Relaxed structures: In7GaAs6Sb2

Biaxial strain was applied to In7GaAs6Sb2 in the (100) plane. Positive strain is tensile. Indices refer to the conventional cell of the ordered crystal (Pm). The atoms and the rest of the lattice relaxed, so that the only stress is the imposed one.

In7GaAs6Sb2 (Pm), -0.8% biaxial strain in the (100) plane, relaxed in PBEsol (VASP):
{"group": "Pm", "cell": {"a": 10.572, "b": 4.31, "c": 10.668, "beta": 109.0}, "sites": [["As", "1a", 0.2541, 0, 0.7558], ["As", "1a", 0.498, 0, 0.4854], ["As", "1b", 0.1328, 0.5, 0.3881], ["As", "1b", 0.3879, 0.5, 0.1397], ["As", "1b", 0.6124, 0.5, 0.8566], ["As", "1b", 0.8751, 0.5, 0.6235], ["Ga", "1a", 0.4915, 0, 0.252], ["In", "1a", 0.0019, 0, 0.7422], ["In", "1a", 0.2576, 0, 0.5096], ["In", "1a", 0.7331, 0, 0.9811], ["In", "1b", 0.1407, 0.5, 0.1444], ["In", "1b", 0.3729, 0.5, 0.8841], ["In", "1b", 0.6213, 0.5, 0.6109], ["In", "1b", 0.8818, 0.5, 0.3801], ["Sb", "1a", 0.0022, 0, 0.0029], ["Sb", "1a", 0.7366, 0, 0.2437]]}

In7GaAs6Sb2 (Pm), +0.8% biaxial strain in the (100) plane, relaxed in PBEsol (VASP):
{"group": "Pm", "cell": {"a": 10.606, "b": 4.38, "c": 10.743, "beta": 110.0}, "sites": [["As", "1a", 0.4871, 0, 0.4976], ["As", "1a", 0.7563, 0, 0.2534], ["As", "1b", 0.1401, 0.5, 0.3875], ["As", "1b", 0.3881, 0.5, 0.1325], ["As", "1b", 0.6241, 0.5, 0.8753], ["As", "1b", 0.8576, 0.5, 0.6124], ["Ga", "1a", 0.2521, 0, 0.4915], ["In", "1a", 0.5083, 0, 0.2575], ["In", "1a", 0.7417, 0, 0.0024], ["In", "1a", 0.9811, 0, 0.7332], ["In", "1b", 0.1425, 0.5, 0.1414], ["In", "1b", 0.3788, 0.5, 0.8826], ["In", "1b", 0.6104, 0.5, 0.6224], ["In", "1b", 0.8825, 0.5, 0.3736], ["Sb", "1a", 0.0039, 0, 0.001], ["Sb", "1a", 0.2454, 0, 0.7357]]}

In7GaAs6Sb2 (Pm), +1.6% biaxial strain in the (100) plane, relaxed in PBEsol (VASP):
{"group": "Pm", "cell": {"a": 10.574, "b": 4.415, "c": 10.828, "beta": 110.51}, "sites": [["As", "1a", 0.4879, 0, 0.4975], ["As", "1a", 0.7566, 0, 0.253], ["As", "1b", 0.1402, 0.5, 0.3872], ["As", "1b", 0.3882, 0.5, 0.1324], ["As", "1b", 0.6244, 0.5, 0.8754], ["As", "1b", 0.8581, 0.5, 0.6123], ["Ga", "1a", 0.252, 0, 0.4915], ["In", "1a", 0.5077, 0, 0.2574], ["In", "1a", 0.7414, 0, 0.0026], ["In", "1a", 0.981, 0, 0.7333], ["In", "1b", 0.1416, 0.5, 0.1417], ["In", "1b", 0.3782, 0.5, 0.8828], ["In", "1b", 0.6102, 0.5, 0.6229], ["In", "1b", 0.8817, 0.5, 0.3739], ["Sb", "1a", 0.0045, 0, 0.0006], ["Sb", "1a", 0.2463, 0, 0.7354]]}

In7GaAs6Sb2 (Pm), +1.6% biaxial strain in the (100) plane, other dimensions held, relaxed in PBEsol (VASP):
{"group": "Pm", "cell": {"a": 10.655, "b": 4.415, "c": 10.828, "beta": 109.79}, "sites": [["As", "1a", 0.4876, 0, 0.4976], ["As", "1a", 0.756, 0, 0.2532], ["As", "1b", 0.1399, 0.5, 0.3872], ["As", "1b", 0.3876, 0.5, 0.1322], ["As", "1b", 0.6244, 0.5, 0.8753], ["As", "1b", 0.8585, 0.5, 0.613], ["Ga", "1a", 0.2523, 0, 0.4916], ["In", "1a", 0.5075, 0, 0.2569], ["In", "1a", 0.7415, 0, 0.0025], ["In", "1a", 0.9815, 0, 0.7336], ["In", "1b", 0.1418, 0.5, 0.1412], ["In", "1b", 0.3789, 0.5, 0.8824], ["In", "1b", 0.6107, 0.5, 0.6224], ["In", "1b", 0.8818, 0.5, 0.3736], ["Sb", "1a", 0.004, 0, 0.0012], ["Sb", "1a", 0.2461, 0, 0.736]]}
